Relaxed structures: W

In pure W, one W atom in 32 was replaced by Gd or Er. All runs used one cell of 32 atoms, in which the atoms and the lattice relaxed.

W (Im-3m), relaxed in PBEsol:
{"group": "Im-3m", "cell": {"a": 3.155}, "sites": [["W", "2a", 0, 0, 0]]}

Gd substituting for W in W (Im-3m), 1 in 32, spin-polarized, relaxed in PBEsol:
{"group": "Fm-3m", "cell": {"a": 12.672}, "sites": [["Gd", "4a", 0, 0, 0], ["W", "4b", 0, 0, 0.5], ["W", "8c", 0.25, 0.25, 0.25], ["W", "24d", 0, 0.25, 0.25], ["W", "24e", 0, 0, 0.2523], ["W", "32f", 0.1244, 0.1244, 0.3756], ["W", "32f", 0.1274, 0.1274, 0.1274]]}

Gd substituting for W in W (Im-3m), 1 in 32, spin-polarized, relaxed in r2SCAN:
{"group": "Fm-3m", "cell": {"a": 12.735}, "sites": [["Gd", "4a", 0, 0, 0], ["W", "4b", 0, 0, 0.5], ["W", "8c", 0.25, 0.25, 0.25], ["W", "24d", 0, 0.25, 0.25], ["W", "24e", 0, 0, 0.2523], ["W", "32f", 0.1243, 0.1243, 0.3757], ["W", "32f", 0.1278, 0.1278, 0.1278]]}
